Relaxed structures: MgCdS2

A uniaxial stress strained MgCdS2 along [11-20]. Positive strain is tensile. The atoms and the rest of the lattice relaxed, so that the only stress is the imposed one.

MgCdS2 (P3m1), relaxed in PBE+D4 (VASP):
{"group": "P3m1", "cell": {"a": 4.074, "c": 6.604}, "sites": [["Cd", "1b", "1/3", "2/3", 0.5033], ["Mg", "1a", 0, 0, 0.9955], ["S", "1a", 0, 0, 0.365], ["S", "1b", "1/3", "2/3", 0.8879]]}

MgCdS2 (P3m1), relaxed in BLYP (SIESTA):
{"group": "P3m1", "cell": {"a": 4.197, "c": 6.812}, "sites": [["Cd", "1b", "1/3", "2/3", 0.5028], ["Mg", "1a", 0, 0, 0.9962], ["S", "1a", 0, 0, 0.3651], ["S", "1b", "1/3", "2/3", 0.8877]]}

MgCdS2 (P3m1), +1.5% uniaxial strain along [11-20], relaxed in PBE (GPAW):
{"group": "Cm", "cell": {"a": 7.084, "b": 4.18, "c": 6.638, "beta": 90.02}, "sites": [["Cd", "2a", 0.0001, 0, 0.5014], ["Mg", "2a", 0.1668, 0.5, 0.9952], ["S", "2a", 0.003, 0, 0.8875], ["S", "2a", 0.1633, 0.5, 0.3676]]}

MgCdS2 (P3m1), +1.5% uniaxial strain along [11-20], relaxed in PBE+D4 (VASP):
{"group": "Cm", "cell": {"a": 7.003, "b": 4.135, "c": 6.579, "beta": 90.03}, "sites": [["Cd", "2a", 0.5, 0.5, 0.5024], ["Mg", "2a", 0.167, 0.5, 0.9947], ["S", "2a", 0.0035, 0, 0.8888], ["S", "2a", 0.1629, 0.5, 0.3658]]}

MgCdS2 (P3m1), +1.5% uniaxial strain along [11-20], relaxed in BLYP (SIESTA):
{"group": "Cm", "cell": {"a": 7.223, "b": 4.26, "c": 6.789, "beta": 90.02}, "sites": [["Cd", "2a", 0.4998, 0.5, 0.498], ["Mg", "2a", 0.1671, 0.5, 0.0044], ["S", "2a", 0.0029, 0, 0.1116], ["S", "2a", 0.1635, 0.5, 0.6342]]}

MgCdS2 (P3m1), +3% uniaxial strain along [11-20], relaxed in PBE (GPAW):
{"group": "Cm", "cell": {"a": 7.034, "b": 4.241, "c": 6.612, "beta": 90.03}, "sites": [["Cd", "2a", 0.0002, 0, 0.5004], ["Mg", "2a", 0.1671, 0.5, 0.9945], ["S", "2a", 0.0062, 0, 0.8883], ["S", "2a", 0.1599, 0.5, 0.3685]]}

MgCdS2 (P3m1), +3% uniaxial strain along [11-20], relaxed in PBE+D4 (VASP):
{"group": "Cm", "cell": {"a": 6.948, "b": 4.196, "c": 6.552, "beta": 90.06}, "sites": [["Cd", "2a", 0.4999, 0.5, 0.5014], ["Mg", "2a", 0.1675, 0.5, 0.994], ["S", "2a", 0.0071, 0, 0.8897], ["S", "2a", 0.1588, 0.5, 0.3667]]}

MgCdS2 (P3m1), +3% uniaxial strain along [11-20], relaxed in BLYP (SIESTA):
{"group": "Cm", "cell": {"a": 7.178, "b": 4.323, "c": 6.765, "beta": 90.01}, "sites": [["Cd", "2a", 0.4998, 0.5, 0.4989], ["Mg", "2a", 0.1674, 0.5, 0.005], ["S", "2a", 0.0057, 0, 0.111], ["S", "2a", 0.1604, 0.5, 0.6335]]}

MgCdS2 (P3m1), +4.5% uniaxial strain along [11-20], relaxed in PBE (GPAW):
{"group": "Cm", "cell": {"a": 6.983, "b": 4.303, "c": 6.584, "beta": 90.05}, "sites": [["Cd", "2a", 0.0001, 0, 0.4995], ["Mg", "2a", 0.1675, 0.5, 0.9938], ["S", "2a", 0.0095, 0, 0.8892], ["S", "2a", 0.1563, 0.5, 0.3693]]}

MgCdS2 (P3m1), +4.5% uniaxial strain along [11-20], relaxed in PBE+D4 (VASP):
{"group": "Cm", "cell": {"a": 6.89, "b": 4.257, "c": 6.525, "beta": 90.1}, "sites": [["Cd", "2a", 0.4996, 0.5, 0.5004], ["Mg", "2a", 0.168, 0.5, 0.9932], ["S", "2a", 0.0111, 0, 0.8906], ["S", "2a", 0.1545, 0.5, 0.3675]]}

MgCdS2 (P3m1), +4.5% uniaxial strain along [11-20], relaxed in BLYP (SIESTA):
{"group": "Cm", "cell": {"a": 7.131, "b": 4.386, "c": 6.74, "beta": 90.01}, "sites": [["Cd", "2a", 0.4998, 0.5, 0.4997], ["Mg", "2a", 0.1677, 0.5, 0.0056], ["S", "2a", 0.0085, 0, 0.1103], ["S", "2a", 0.1574, 0.5, 0.6327]]}

MgCdS2 (P3m1), +4.5% uniaxial strain along [11-20], other dimensions held, relaxed in PBE (GPAW):
{"group": "Cm", "cell": {"a": 7.132, "b": 4.303, "c": 6.663, "beta": 90.0}, "sites": [["Cd", "2a", 0.0001, 0, 0.4994], ["Mg", "2a", 0.1671, 0.5, 0.9946], ["S", "2a", 0.0058, 0, 0.8882], ["S", "2a", 0.1603, 0.5, 0.3695]]}

MgCdS2 (P3m1), +4.5% uniaxial strain along [11-20], other dimensions held, relaxed in PBE+D4 (VASP):
{"group": "Cm", "cell": {"a": 7.056, "b": 4.257, "c": 6.603, "beta": 90.0}, "sites": [["Cd", "2a", 0.0001, 0, 0.5001], ["Mg", "2a", 0.1671, 0.5, 0.994], ["S", "2a", 0.0063, 0, 0.8897], ["S", "2a", 0.1598, 0.5, 0.368]]}

MgCdS2 (P3m1), +4.5% uniaxial strain along [11-20], other dimensions held, relaxed in BLYP (SIESTA):
{"group": "Cm", "cell": {"a": 7.269, "b": 4.386, "c": 6.812, "beta": 90.0}, "sites": [["Cd", "2a", 0.5, 0.5, 0.5002], ["Mg", "2a", 0.1672, 0.5, 0.9952], ["S", "2a", 0.0053, 0, 0.8889], ["S", "2a", 0.1608, 0.5, 0.3674]]}
